Trigonal Eu2ZnH6 from first principles

Eu2ZnH6 was modelled from Eu2MgH6 (P-3m1) by replacing Mg by Zn.

Method
Structure relaxed by PBEsol in our DFT code. Also run on that structure: PBEsol+U+SOC (VASP; U = 6 eV on Eu f) and LDA+U (VASP; U = 6 eV on Eu f).

Computing times, on virtual CPUs of a shared AMD EPYC server
Method | k-points | One run
PBEsol (our DFT code) | 7×7×8 | 41 s on 1 CPU
PBEsol+U+SOC (VASP) | 7×7×8 | not given
LDA+U (VASP) | 7×7×8 | not given
r2SCAN (VASP) | 7×7×8 | not given
HSE06 (our DFT code) | 7×7×8 | 50 s on 8 CPUs
HSEsol (VASP) | 4×4×4 | not given
One run is the wall time to compute the 9-atom cell from scratch, at fixed geometry with those k-points, plus any analysis of its bands, orbitals and charges, which differs between methods.

PBEsol: Without U the 4f levels lie too near the Fermi level. PBEsol+U+SOC: An open 4f shell can settle in one of several states; the spins' axis needn't be the easy one; the orbital moments and any gap depend on which of an open shell's states the run finds, which needn't be the lowest. LDA+U: An open 4f shell can settle in one of several states. Bulk Eu2ZnH6 was computed with parallel spins. At its relaxed geometry under PBEsol, the lower of two antiparallel starts ends about 25 meV per magnetic atom higher, and no other order was tried.

Structure
The crystal is trigonal (P-3m1). Its primitive cell in fractional coordinates:
a, b, c = 5.09, 5.09, 4.063 Å; α, β, γ = 90°, 90°, 120°
H 0.1758 0.8242 0.7608
H 0.8242 0.1758 0.2392
H 0.1758 0.3516 0.7608
H 0.8242 0.6484 0.2392
H 0.6484 0.8242 0.7608
H 0.3516 0.1758 0.2392
Zn 0 0 0
Eu 0.3333 0.6667 0.2516
Eu 0.6667 0.3333 0.7484

Properties
Property | Method and value
Formation energy (eV/atom) | PBEsol gives −0.459
Spin moment per atom (μB) | PBEsol gives 1.55, PBEsol+U+SOC gives 1.55, LDA+U gives 1.55
Volume per atom (Å³) | PBEsol gives 10.13
Bulk modulus (GPa) | PBEsol gives 64

It has no band gap in PBEsol, and the states at the Fermi level are mainly Eu f.

Stability
At 0 K, PBEsol finds no imaginary vibration at the zone centre.